Relaxed structures: Ti3Co5B2

One point defect at a time was put into Ti3Co5B2: Co-on-B antisite; Ti vacancy (8-fold site). The perfect cell has 40 atoms. Its lattice was held, and the atoms relaxed.

Ti3Co5B2 (P4/mbm), relaxed in r2SCAN+rVV10:
{"group": "P4/mbm", "cell": {"a": 8.334, "c": 3.04}, "sites": [["B", "4g", 0.1205, 0.3795, 0], ["Co", "2c", 0, 0.5, 0.5], ["Co", "8j", 0.0709, 0.2202, 0.5], ["Ti", "2a", 0, 0, 0], ["Ti", "4g", 0.1742, 0.6742, 0]]}

A neutral Co-on-B antisite in Ti3Co5B2 (P4/mbm), 40-atom cell, relaxed in r2SCAN:
{"group": "Amm2", "cell": {"a": 6.094, "b": 11.812, "c": 11.812}, "sites": [["B", "2a", 0, 0, 0.1037], ["B", "2b", 0.5, 0, 0.1343], ["B", "2b", 0.5, 0, 0.8786], ["B", "4d", 0, 0.1227, 0.4982], ["B", "4e", 0.5, 0.1181, 0.5024], ["Co", "2a", 0, 0, 0.8822], ["Co", "4c", 0.2397, 0, 0.5005], ["Co", "4c", 0.2856, 0, 0.0036], ["Co", "8f", 0.2333, 0.104, 0.1764], ["Co", "8f", 0.245, 0.1756, 0.6037], ["Co", "8f", 0.2525, 0.1738, 0.3952], ["Co", "8f", 0.2847, 0.1094, 0.823], ["Ti", "2a", 0, 0, 0.323], ["Ti", "2a", 0, 0, 0.6824], ["Ti", "2b", 0.5, 0, 0.3308], ["Ti", "2b", 0.5, 0, 0.6721], ["Ti", "4d", 0, 0.1715, 0.9969], ["Ti", "4d", 0, 0.2439, 0.7541], ["Ti", "4e", 0.5, 0.1775, 0.9994], ["Ti", "4e", 0.5, 0.2417, 0.2446]]}

A neutral Co-on-B antisite in Ti3Co5B2 (P4/mbm), 40-atom cell, relaxed in PBEsol:
{"group": "Amm2", "cell": {"a": 6.066, "b": 11.767, "c": 11.767}, "sites": [["B", "2a", 0, 0, 0.1044], ["B", "2b", 0.5, 0, 0.1348], ["B", "2b", 0.5, 0, 0.8782], ["B", "4d", 0, 0.1234, 0.4957], ["B", "4e", 0.5, 0.1185, 0.5042], ["Co", "2a", 0, 0, 0.8816], ["Co", "4c", 0.24, 0, 0.5007], ["Co", "4c", 0.2851, 0, 0.0036], ["Co", "8f", 0.2335, 0.1042, 0.1767], ["Co", "8f", 0.2417, 0.176, 0.6038], ["Co", "8f", 0.2567, 0.1739, 0.395], ["Co", "8f", 0.2841, 0.11, 0.8227], ["Ti", "2a", 0, 0, 0.323], ["Ti", "2a", 0, 0, 0.682], ["Ti", "2b", 0.5, 0, 0.3311], ["Ti", "2b", 0.5, 0, 0.6723], ["Ti", "4d", 0, 0.1716, 0.9974], ["Ti", "4d", 0, 0.2447, 0.7552], ["Ti", "4e", 0.5, 0.1777, 0.9997], ["Ti", "4e", 0.5, 0.2422, 0.2432]]}

A neutral Co-on-B antisite in Ti3Co5B2 (P4/mbm), 40-atom cell, relaxed in r2SCAN+rVV10:
{"group": "Amm2", "cell": {"a": 6.08, "b": 11.786, "c": 11.786}, "sites": [["B", "2a", 0, 0, 0.1036], ["B", "2b", 0.5, 0, 0.1343], ["B", "2b", 0.5, 0, 0.8785], ["B", "4d", 0, 0.1229, 0.4982], ["B", "4e", 0.5, 0.1181, 0.5024], ["Co", "2a", 0, 0, 0.8821], ["Co", "4c", 0.2396, 0, 0.5006], ["Co", "4c", 0.2855, 0, 0.0035], ["Co", "8f", 0.2332, 0.1042, 0.1765], ["Co", "8f", 0.2451, 0.1757, 0.6039], ["Co", "8f", 0.2526, 0.1739, 0.3951], ["Co", "8f", 0.2845, 0.1096, 0.8229], ["Ti", "2a", 0, 0, 0.323], ["Ti", "2a", 0, 0, 0.6824], ["Ti", "2b", 0.5, 0, 0.3308], ["Ti", "2b", 0.5, 0, 0.6721], ["Ti", "4d", 0, 0.1715, 0.9969], ["Ti", "4d", 0, 0.2438, 0.7541], ["Ti", "4e", 0.5, 0.1775, 0.9995], ["Ti", "4e", 0.5, 0.2416, 0.2445]]}

A neutral Ti vacancy (8-fold site) in Ti3Co5B2 (P4/mbm), 40-atom cell, relaxed in r2SCAN:
{"group": "P4/m", "cell": {"a": 8.353, "c": 6.094}, "sites": [["B", "4j", 0.1208, 0.378, 0], ["B", "4k", 0.1173, 0.3681, 0.5], ["Co", "4i", 0, 0.5, 0.2506], ["Co", "8l", 0.0698, 0.2175, 0.2446], ["Co", "8l", 0.2794, 0.4286, 0.2517], ["Ti", "1b", 0, 0, 0.5], ["Ti", "1c", 0.5, 0.5, 0], ["Ti", "1d", 0.5, 0.5, 0.5], ["Ti", "4j", 0.1708, 0.68, 0], ["Ti", "4k", 0.174, 0.6714, 0.5]]}

A neutral Ti vacancy (8-fold site) in Ti3Co5B2 (P4/mbm), 40-atom cell, relaxed in PBEsol:
{"group": "P4/m", "cell": {"a": 8.32, "c": 6.066}, "sites": [["B", "4j", 0.1215, 0.3797, 0], ["B", "4k", 0.116, 0.3648, 0.5], ["Co", "4i", 0, 0.5, 0.2527], ["Co", "8l", 0.0691, 0.2162, 0.2403], ["Co", "8l", 0.2794, 0.4282, 0.2534], ["Ti", "1b", 0, 0, 0.5], ["Ti", "1c", 0.5, 0.5, 0], ["Ti", "1d", 0.5, 0.5, 0.5], ["Ti", "4j", 0.1713, 0.6795, 0], ["Ti", "4k", 0.1741, 0.6718, 0.5]]}

A neutral Ti vacancy (8-fold site) in Ti3Co5B2 (P4/mbm), 40-atom cell, relaxed in r2SCAN+rVV10:
{"group": "P4/m", "cell": {"a": 8.334, "c": 6.08}, "sites": [["B", "4j", 0.1209, 0.3785, 0], ["B", "4k", 0.1168, 0.3672, 0.5], ["Co", "4i", 0, 0.5, 0.2513], ["Co", "8l", 0.0695, 0.217, 0.2433], ["Co", "8l", 0.2795, 0.4285, 0.2521], ["Ti", "1b", 0, 0, 0.5], ["Ti", "1c", 0.5, 0.5, 0], ["Ti", "1d", 0.5, 0.5, 0.5], ["Ti", "4j", 0.1709, 0.68, 0], ["Ti", "4k", 0.1741, 0.6714, 0.5]]}
